Relaxed structures: PtNi3

In PtNi3, one Pt atom in 8 was replaced by Co, Zn or Pd. All runs used one cell of 32 atoms, in which the atoms and the lattice relaxed.

Co substituting for Pt in PtNi3 (Pm-3m), 1 in 8, spin-polarized, relaxed in PBE (VASP):
{"group": "Pm-3m", "cell": {"a": 7.275}, "sites": [["Co", "1a", 0, 0, 0], ["Ni", "12i", 0, 0.2452, 0.2452], ["Ni", "12j", 0.2494, 0.2494, 0.5], ["Pt", "1b", 0.5, 0.5, 0.5], ["Pt", "3c", 0, 0.5, 0.5], ["Pt", "3d", 0, 0, 0.5]]}

Pd substituting for Pt in PtNi3 (Pm-3m), 1 in 8, spin-polarized, relaxed in PBE (VASP):
{"group": "Pm-3m", "cell": {"a": 7.303}, "sites": [["Ni", "12i", 0, 0.2503, 0.2503], ["Ni", "12j", 0.2499, 0.2499, 0.5], ["Pd", "1a", 0, 0, 0], ["Pt", "1b", 0.5, 0.5, 0.5], ["Pt", "3c", 0, 0.5, 0.5], ["Pt", "3d", 0, 0, 0.5]]}
